Relaxed structures: Y3Co2Sn3

Films of Y3Co2Sn3 with (010) faces were cut to different thicknesses. Each has the bulk's composition, and bare surfaces. Indices refer to the conventional cell of the ordered crystal (C2/m). The in-plane lattice was held at the bulk's, and all atoms relaxed.

The (010) surface of Y3Co2Sn3 (C2/m), 4.3 Å film, relaxed in r2SCAN:
16
Lattice="16.3673 0.0178 0 -0.6774 4.9955 0 0 0 15.1618" pbc="T T F"
Sn 2.497 0.722 6.008
Sn 13.193 4.291 6.008
Sn -0.339 2.498 6.378
Y 10.835 0.474 6.769
Co 4.625 1.998 6.781
Co 11.065 3.015 6.781
Y 4.855 4.539 6.769
Y 7.845 2.507 7.144
Y 0 0 8.018
Co 3.22 0.509 8.381
Y 13.378 2.05 8.393
Y 2.312 2.963 8.393
Co 12.47 4.504 8.381
Sn 8.184 0.009 8.784
Sn 5.348 1.785 9.154
Sn 10.342 3.228 9.154

The (010) surface of Y3Co2Sn3 (C2/m), 4.3 Å film, relaxed in PBEsol:
16
Lattice="16.1499 -0.0014 0 -0.6742 4.9341 0 0 0 15.1618" pbc="T T F"
Sn 2.436 0.601 6.025
Sn 13.04 4.332 6.025
Sn -0.337 2.467 6.376
Y 10.692 0.426 6.821
Co 4.548 1.969 6.755
Co 10.928 2.964 6.755
Y 4.784 4.507 6.821
Y 7.738 2.466 7.088
Y 0 0 8.074
Y 13.196 2.039 8.341
Y 2.28 2.893 8.341
Co 3.19 0.497 8.407
Co 12.286 4.435 8.407
Sn 8.075 -0.001 8.786
Sn 5.302 1.866 9.137
Sn 10.174 3.067 9.137

The (010) surface of Y3Co2Sn3 (C2/m), 6.5 Å film, relaxed in r2SCAN:
24
Lattice="16.3673 0.0178 0 -0.6774 4.9955 0 0 0 17.3237" pbc="T T F"
Sn 2.401 0.64 6.424
Sn 13.289 4.373 6.424
Y 10.927 0.421 6.512
Co 4.557 2.008 6.537
Y 7.845 2.507 6.497
Co 11.133 3.005 6.537
Y 4.763 4.592 6.512
Sn -0.339 2.498 6.92
Y 0 0 8.662
Sn 8.184 0.009 8.662
Co 3.659 0.576 8.662
Y 13.241 1.951 8.662
Sn 5.71 2.138 8.662
Sn 9.98 2.875 8.662
Y 2.449 3.063 8.662
Co 12.031 4.437 8.662
Sn -0.339 2.498 10.403
Y 10.927 0.421 10.812
Co 4.557 2.008 10.787
Y 7.845 2.507 10.827
Co 11.133 3.005 10.787
Y 4.763 4.592 10.812
Sn 2.401 0.64 10.9
Sn 13.289 4.373 10.9

The (010) surface of Y3Co2Sn3 (C2/m), 6.5 Å film, relaxed in PBEsol:
24
Lattice="16.1499 -0.0014 0 -0.6742 4.9341 0 0 0 17.3237" pbc="T T F"
Sn 2.308 0.529 6.433
Sn 13.168 4.404 6.433
Y 10.78 0.395 6.548
Y 7.738 2.466 6.499
Y 4.696 4.538 6.548
Co 4.427 1.95 6.58
Co 11.049 2.982 6.58
Sn -0.337 2.467 6.885
Y 0 0 8.662
Sn 8.075 -0.001 8.662
Co 3.613 0.541 8.662
Y 13.049 1.962 8.662
Sn 5.651 2.152 8.662
Sn 9.825 2.781 8.662
Y 2.427 2.971 8.662
Co 11.862 4.391 8.662
Sn -0.337 2.467 10.438
Co 4.427 1.95 10.743
Co 11.049 2.982 10.743
Y 10.78 0.395 10.775
Y 7.738 2.466 10.825
Y 4.696 4.538 10.775
Sn 2.308 0.529 10.891
Sn 13.168 4.404 10.891

The (010) surface of Y3Co2Sn3 (C2/m), 8.6 Å film, relaxed in r2SCAN:
32
Lattice="16.3673 0.0178 0 -0.6774 4.9955 0 0 0 19.4855" pbc="T T F"
Sn 2.393 0.6 6.278
Sn 13.296 4.414 6.278
Sn -0.339 2.498 6.493
Y 10.93 0.47 6.566
Co 4.596 1.943 6.587
Co 11.094 3.07 6.587
Y 4.76 4.544 6.566
Y 7.845 2.507 6.655
Y 0 0 8.462
Co 3.541 0.53 8.578
Y 13.306 2.051 8.61
Y 2.384 2.963 8.61
Co 12.149 4.484 8.578
Sn 8.184 0.009 8.696
Sn 5.603 2.093 8.793
Sn 10.087 2.921 8.793
Sn 2.242 0.414 10.692
Sn 13.448 4.599 10.692
Sn -0.339 2.498 10.79
Y 10.906 0.474 10.876
Co 4.304 1.977 10.907
Co 11.386 3.036 10.907
Y 4.784 4.539 10.876
Y 7.845 2.507 11.024
Y 0 0 12.831
Co 3.249 0.563 12.899
Y 13.283 2.055 12.92
Y 2.407 2.958 12.92
Co 12.441 4.45 12.899
Sn 8.184 0.009 12.993
Sn 5.451 1.907 13.207
Sn 10.238 3.106 13.207

The (010) surface of Y3Co2Sn3 (C2/m), 8.6 Å film, relaxed in PBEsol:
32
Lattice="16.1499 -0.0014 0 -0.6742 4.9341 0 0 0 19.4855" pbc="T T F"
Sn 2.331 0.529 6.293
Sn 13.145 4.404 6.293
Sn -0.337 2.467 6.504
Y 10.764 0.43 6.615
Co 4.494 1.92 6.617
Co 10.982 3.013 6.617
Y 4.712 4.503 6.615
Y 7.738 2.466 6.655
Y 0 0 8.477
Co 3.506 0.515 8.593
Y 13.112 2.03 8.601
Y 2.364 2.902 8.601
Co 11.97 4.418 8.593
Sn 8.075 -0.001 8.731
Sn 5.557 2.099 8.799
Sn 9.919 2.834 8.799
Sn 2.181 0.368 10.686
Sn 13.295 4.565 10.686
Sn -0.337 2.467 10.754
Y 10.776 0.435 10.885
Co 4.232 1.952 10.892
Co 11.244 2.981 10.892
Y 4.7 4.498 10.885
Y 7.738 2.466 11.009
Y 0 0 12.831
Co 3.244 0.547 12.869
Y 13.124 2.035 12.871
Y 2.352 2.898 12.871
Co 12.232 4.386 12.869
Sn 8.075 -0.001 12.982
Sn 5.407 1.937 13.193
Sn 10.069 2.996 13.193

The (010) surface of Y3Co2Sn3 (C2/m), 10.8 Å film, relaxed in r2SCAN:
40
Lattice="16.3673 0.0178 0 -0.6774 4.9955 0 0 0 21.6474" pbc="T T F"
Sn 2.283 0.499 6.326
Sn -0.339 2.498 6.273
Sn 13.407 4.514 6.326
Y 11.033 0.495 6.564
Co 4.435 1.895 6.573
Co 11.255 3.119 6.573
Y 4.657 4.518 6.564
Y 7.845 2.507 6.656
Y 0 0 8.521
Sn 8.184 0.009 8.628
Co 3.476 0.486 8.645
Y 13.399 2.117 8.646
Y 2.291 2.897 8.646
Co 12.214 4.527 8.645
Sn 5.545 2.085 8.711
Sn 10.145 2.928 8.711
Sn 2.212 0.338 10.824
Y 10.968 0.464 10.824
Co 4.255 1.934 10.824
Sn -0.339 2.498 10.824
Y 7.845 2.507 10.824
Co 11.435 3.079 10.824
Y 4.722 4.549 10.824
Sn 13.478 4.675 10.824
Sn 5.545 2.085 12.936
Sn 10.145 2.928 12.936
Sn 8.184 0.009 13.019
Co 3.476 0.486 13.002
Y 13.399 2.117 13.002
Y 2.291 2.897 13.002
Co 12.214 4.527 13.002
Y 0 0 13.126
Y 7.845 2.507 14.991
Y 11.033 0.495 15.083
Co 4.435 1.895 15.074
Co 11.255 3.119 15.074
Y 4.657 4.518 15.083
Sn 2.283 0.499 15.321
Sn 13.407 4.514 15.321
Sn -0.339 2.498 15.374

The (010) surface of Y3Co2Sn3 (C2/m), 10.8 Å film, relaxed in PBEsol:
40
Lattice="16.1499 -0.0014 0 -0.6742 4.9341 0 0 0 21.6474" pbc="T T F"
Sn 2.217 0.458 6.338
Sn -0.337 2.467 6.342
Sn 13.259 4.475 6.338
Y 10.872 0.453 6.61
Co 4.336 1.882 6.606
Y 7.738 2.466 6.648
Co 11.14 3.051 6.606
Y 4.604 4.48 6.61
Y 0 0 8.565
Sn 8.075 -0.001 8.641
Co 3.434 0.482 8.653
Sn 5.499 2.089 8.72
Y 13.202 2.078 8.651
Sn 9.976 2.843 8.72
Y 2.274 2.854 8.651
Co 12.041 4.451 8.653
Sn 2.17 0.317 10.824
Y 10.807 0.427 10.824
Co 4.199 1.913 10.824
Sn -0.337 2.467 10.824
Y 7.738 2.466 10.824
Co 11.277 3.02 10.824
Y 4.669 4.506 10.824
Sn 13.306 4.615 10.824
Sn 5.499 2.089 12.928
Sn 9.976 2.843 12.928
Sn 8.075 -0.001 13.007
Co 3.434 0.482 12.995
Y 13.202 2.078 12.996
Y 2.274 2.854 12.996
Co 12.041 4.451 12.995
Y 0 0 13.082
Y 10.872 0.453 15.037
Co 4.336 1.882 15.041
Y 7.738 2.466 14.999
Co 11.14 3.051 15.041
Y 4.604 4.48 15.037
Sn 2.217 0.458 15.309
Sn -0.337 2.467 15.306
Sn 13.259 4.475 15.309
